Relaxed structures: NaLiNb2O6

In NaLiNb2O6, a fraction x of the Nb atoms was replaced by Ta. Every composition used one cell of 10 atoms with 2 of these sites, and the atoms and the lattice relaxed.

NaLiTa2O6 (R3), relaxed in PBE (VASP):
{"group": "R3", "cell": {"a": 5.332, "c": 15.196}, "sites": [["Li", "3a", 0, 0, 0.361], ["Na", "3a", 0, 0, 0.6387], ["O", "9b", 0.0108, 0.6364, 0.4265], ["O", "9b", 0.0708, 0.3473, 0.9076], ["Ta", "3a", 0, 0, 0.15], ["Ta", "3a", 0, 0, 0.8481]]}
